Relaxed structures: SeO2

In SeO2, a fraction x of the Se atoms was replaced by Te. Every composition used one cell of 24 atoms with 8 of these sites, and the atoms and the lattice relaxed.

SeO2 (P42/mbc), relaxed in r2SCAN+D3(BJ) (our DFT code):
{"group": "P4_2/mbc", "cell": {"a": 8.329, "c": 5.073}, "sites": [["O", "8g", 0.1382, 0.3618, 0.25], ["O", "8h", 0.0574, 0.8268, 0], ["Se", "8h", 0.135, 0.2077, 0]]}

SeO2 (P42/mbc), relaxed in rVV10 (our DFT code):
{"group": "P4_2/mbc", "cell": {"a": 8.376, "c": 5.182}, "sites": [["O", "8g", 0.1312, 0.3688, 0.25], ["O", "8h", 0.0647, 0.8269, 0], ["Se", "8h", 0.1303, 0.2111, 0]]}

SeO2 (P42/mbc), relaxed in r2SCAN+D4 (our DFT code):
{"group": "P4_2/mbc", "cell": {"a": 8.327, "c": 5.072}, "sites": [["O", "8g", 0.1382, 0.3618, 0.25], ["O", "8h", 0.0575, 0.8268, 0], ["Se", "8h", 0.135, 0.2077, 0]]}

SeO2 (P42/mbc), relaxed in SCAN+rVV10 (VASP):
{"group": "P4_2/mbc", "cell": {"a": 8.252, "c": 5.068}, "sites": [["O", "8g", 0.1369, 0.3631, 0.25], ["O", "8h", 0.0608, 0.8284, 0], ["Se", "8h", 0.1349, 0.2065, 0]]}

SeO2 (P42/mbc), relaxed in HSE06+D3(BJ) (our DFT code):
{"group": "P4_2/mbc", "cell": {"a": 8.282, "c": 5.027}, "sites": [["O", "8g", 0.1367, 0.3633, 0.25], ["O", "8h", 0.0592, 0.8251, 0], ["Se", "8h", 0.1333, 0.2104, 0]]}

TeSe3O8 (Ama2), relaxed in rVV10 (our DFT code):
{"group": "Ama2", "cell": {"a": 5.242, "b": 11.941, "c": 11.889}, "sites": [["O", "4a", 0, 0, 0.1264], ["O", "4a", 0, 0, 0.8656], ["O", "4b", 0.25, 0.1307, 0.7026], ["O", "4b", 0.25, 0.1935, 0.1319], ["O", "4b", 0.25, 0.3075, 0.3669], ["O", "4b", 0.25, 0.3728, 0.797], ["O", "8c", 0.0049, 0.136, 0.5068], ["Se", "4b", 0.25, 0.0751, 0.2071], ["Se", "4b", 0.25, 0.2092, 0.585], ["Se", "4b", 0.25, 0.4228, 0.2866], ["Te", "4b", 0.25, 0.275, 0.9174]]}

TeSe3O8 (Ama2), relaxed in r2SCAN+D4 (our DFT code):
{"group": "Ama2", "cell": {"a": 5.134, "b": 11.882, "c": 11.821}, "sites": [["O", "4a", 0, 0, 0.1341], ["O", "4a", 0, 0, 0.8579], ["O", "4b", 0.25, 0.134, 0.6988], ["O", "4b", 0.25, 0.1897, 0.1357], ["O", "4b", 0.25, 0.3114, 0.3631], ["O", "4b", 0.25, 0.369, 0.8009], ["O", "8c", 0.0053, 0.1436, 0.5066], ["Se", "4b", 0.25, 0.0746, 0.2116], ["Se", "4b", 0.25, 0.2135, 0.5847], ["Se", "4b", 0.25, 0.4235, 0.2822], ["Te", "4b", 0.25, 0.2706, 0.9178]]}

TeSe3O8 (Ama2), relaxed in HSE06+D3(BJ) (our DFT code):
{"group": "Ama2", "cell": {"a": 5.093, "b": 11.78, "c": 11.743}, "sites": [["O", "4a", 0, 0, 0.1322], ["O", "4a", 0, 0, 0.86], ["O", "4b", 0.25, 0.1326, 0.6996], ["O", "4b", 0.25, 0.1901, 0.1335], ["O", "4b", 0.25, 0.3107, 0.3647], ["O", "4b", 0.25, 0.3709, 0.8002], ["O", "8c", 0.0056, 0.141, 0.5068], ["Se", "4b", 0.25, 0.0742, 0.2091], ["Se", "4b", 0.25, 0.211, 0.5843], ["Se", "4b", 0.25, 0.424, 0.2846], ["Te", "4b", 0.25, 0.2732, 0.9181]]}

Te5Se3O16 (Pm), unstable to distortion according to a learned potential, relaxed in rVV10 (our DFT code):
{"group": "Pm", "cell": {"a": 8.186, "b": 5.35, "c": 8.671, "beta": 90.48}, "sites": [["O", "1a", 0.0706, 0, 0.8449], ["O", "1a", 0.4273, 0, 0.3393], ["O", "1a", 0.5842, 0, 0.6529], ["O", "1a", 0.9234, 0, 0.1608], ["O", "1b", 0.177, 0.5, 0.0784], ["O", "1b", 0.3201, 0.5, 0.565], ["O", "1b", 0.6909, 0.5, 0.4324], ["O", "1b", 0.8154, 0.5, 0.9346], ["O", "2c", 0.1296, 0.2543, 0.3659], ["O", "2c", 0.3731, 0.2511, 0.8534], ["O", "2c", 0.6295, 0.2575, 0.1384], ["O", "2c", 0.8728, 0.2585, 0.6443], ["Se", "1b", 0.2824, 0.5, 0.3728], ["Se", "1b", 0.7165, 0.5, 0.625], ["Se", "1b", 0.7845, 0.5, 0.1273], ["Te", "1a", 0.1501, 0, 0.1943], ["Te", "1a", 0.3578, 0, 0.6874], ["Te", "1a", 0.6529, 0, 0.3071], ["Te", "1a", 0.8424, 0, 0.8103], ["Te", "1b", 0.1942, 0.5, 0.8634]]}

Te5Se3O16 (Pm), unstable to distortion according to a learned potential, relaxed in r2SCAN+D4 (our DFT code):
{"group": "Pm", "cell": {"a": 8.153, "b": 5.242, "c": 8.612, "beta": 90.57}, "sites": [["O", "1a", 0.0624, 0, 0.8433], ["O", "1a", 0.4351, 0, 0.3375], ["O", "1a", 0.5773, 0, 0.656], ["O", "1a", 0.931, 0, 0.1632], ["O", "1b", 0.1756, 0.5, 0.0718], ["O", "1b", 0.3229, 0.5, 0.5583], ["O", "1b", 0.6879, 0.5, 0.4388], ["O", "1b", 0.8163, 0.5, 0.9411], ["O", "2c", 0.1392, 0.255, 0.3597], ["O", "2c", 0.3641, 0.2512, 0.8484], ["O", "2c", 0.6387, 0.2579, 0.1441], ["O", "2c", 0.8629, 0.2587, 0.6491], ["Se", "1b", 0.2885, 0.5, 0.3685], ["Se", "1b", 0.7108, 0.5, 0.629], ["Se", "1b", 0.7897, 0.5, 0.1314], ["Te", "1a", 0.1543, 0, 0.1916], ["Te", "1a", 0.3542, 0, 0.6848], ["Te", "1a", 0.6575, 0, 0.3098], ["Te", "1a", 0.8376, 0, 0.8124], ["Te", "1b", 0.189, 0.5, 0.8596]]}

Te5Se3O16 (Pm), unstable to distortion according to a learned potential, relaxed in SCAN+rVV10 (VASP):
{"group": "Pm", "cell": {"a": 7.942, "b": 5.24, "c": 8.629, "beta": 90.55}, "sites": [["O", "1a", 0.0677, 0, 0.8461], ["O", "1a", 0.4304, 0, 0.3418], ["O", "1a", 0.5818, 0, 0.6514], ["O", "1a", 0.9267, 0, 0.1583], ["O", "1b", 0.1811, 0.5, 0.0745], ["O", "1b", 0.3178, 0.5, 0.5616], ["O", "1b", 0.6921, 0.5, 0.4366], ["O", "1b", 0.812, 0.5, 0.9381], ["O", "2c", 0.1318, 0.2548, 0.3584], ["O", "2c", 0.3713, 0.2517, 0.8473], ["O", "2c", 0.6315, 0.2579, 0.1454], ["O", "2c", 0.8698, 0.2589, 0.6509], ["Se", "1b", 0.2864, 0.5, 0.3703], ["Se", "1b", 0.7122, 0.5, 0.6278], ["Se", "1b", 0.7878, 0.5, 0.1297], ["Te", "1a", 0.1576, 0, 0.191], ["Te", "1a", 0.3514, 0, 0.6844], ["Te", "1a", 0.6604, 0, 0.3102], ["Te", "1a", 0.8351, 0, 0.8128], ["Te", "1b", 0.1903, 0.5, 0.8613]]}

Te3SeO8 (Ama2), unstable to distortion according to a learned potential, relaxed in rVV10 (our DFT code):
{"group": "Ama2", "cell": {"a": 5.382, "b": 12.085, "c": 11.95}, "sites": [["O", "4a", 0, 0, 0.1345], ["O", "4a", 0, 0, 0.8581], ["O", "4b", 0.25, 0.1326, 0.6984], ["O", "4b", 0.25, 0.2072, 0.1276], ["O", "4b", 0.25, 0.2941, 0.371], ["O", "4b", 0.25, 0.371, 0.802], ["O", "8c", 0.0067, 0.1338, 0.5055], ["Se", "4b", 0.25, 0.2086, 0.5789], ["Te", "4b", 0.25, 0.083, 0.2219], ["Te", "4b", 0.25, 0.2738, 0.9241], ["Te", "4b", 0.25, 0.4146, 0.2724]]}

Te3SeO8 (Ama2), unstable to distortion according to a learned potential, relaxed in r2SCAN+D4 (our DFT code):
{"group": "Ama2", "cell": {"a": 5.27, "b": 12.038, "c": 11.9}, "sites": [["O", "4a", 0, 0, 0.1431], ["O", "4a", 0, 0, 0.8498], ["O", "4b", 0.25, 0.1362, 0.6944], ["O", "4b", 0.25, 0.2032, 0.1313], ["O", "4b", 0.25, 0.2983, 0.3673], ["O", "4b", 0.25, 0.3658, 0.8058], ["O", "8c", 0.0071, 0.1424, 0.5053], ["Se", "4b", 0.25, 0.2136, 0.579], ["Te", "4b", 0.25, 0.0834, 0.2268], ["Te", "4b", 0.25, 0.2686, 0.9244], ["Te", "4b", 0.25, 0.4146, 0.2676]]}

Te3SeO8 (Ama2), unstable to distortion according to a learned potential, relaxed in HSE06+D3(BJ) (our DFT code):
{"group": "Ama2", "cell": {"a": 5.239, "b": 11.93, "c": 11.766}, "sites": [["O", "4a", 0, 0, 0.139], ["O", "4a", 0, 0, 0.8539], ["O", "4b", 0.25, 0.1348, 0.6959], ["O", "4b", 0.25, 0.2045, 0.1295], ["O", "4b", 0.25, 0.2966, 0.3688], ["O", "4b", 0.25, 0.3684, 0.8044], ["O", "8c", 0.0075, 0.1391, 0.5055], ["Se", "4b", 0.25, 0.2107, 0.5784], ["Te", "4b", 0.25, 0.0828, 0.2237], ["Te", "4b", 0.25, 0.2718, 0.9246], ["Te", "4b", 0.25, 0.4151, 0.2708]]}

TeO2 (P42/mbc), unstable to distortion according to a learned potential, relaxed in r2SCAN+D3(BJ) (our DFT code):
{"group": "P4_2/mbc", "cell": {"a": 8.521, "c": 5.348}, "sites": [["O", "8g", 0.1468, 0.3532, 0.25], ["O", "8h", 0.0663, 0.8344, 0], ["Te", "8h", 0.1486, 0.1884, 0]]}

TeO2 (P42/mbc), unstable to distortion according to a learned potential, relaxed in rVV10 (our DFT code):
{"group": "P4_2/mbc", "cell": {"a": 8.534, "c": 5.467}, "sites": [["O", "8g", 0.1373, 0.3627, 0.25], ["O", "8h", 0.0752, 0.8341, 0], ["Te", "8h", 0.1435, 0.1944, 0]]}

TeO2 (P42/mbc), unstable to distortion according to a learned potential, relaxed in r2SCAN+D4 (our DFT code):
{"group": "P4_2/mbc", "cell": {"a": 8.518, "c": 5.346}, "sites": [["O", "8g", 0.1466, 0.3534, 0.25], ["O", "8h", 0.0666, 0.8342, 0], ["Te", "8h", 0.1484, 0.1885, 0]]}

TeO2 (P42/mbc), unstable to distortion according to a learned potential, relaxed in SCAN+rVV10 (VASP):
{"group": "P4_2/mbc", "cell": {"a": 8.452, "c": 5.331}, "sites": [["O", "8g", 0.1464, 0.3536, 0.25], ["O", "8h", 0.0677, 0.8352, 0], ["Te", "8h", 0.1504, 0.1863, 0]]}

TeO2 (P42/mbc), unstable to distortion according to a learned potential, relaxed in HSE06+D3(BJ) (our DFT code):
{"group": "P4_2/mbc", "cell": {"a": 8.412, "c": 5.322}, "sites": [["O", "8g", 0.1418, 0.3582, 0.25], ["O", "8h", 0.0707, 0.8341, 0], ["Te", "8h", 0.1455, 0.1928, 0]]}
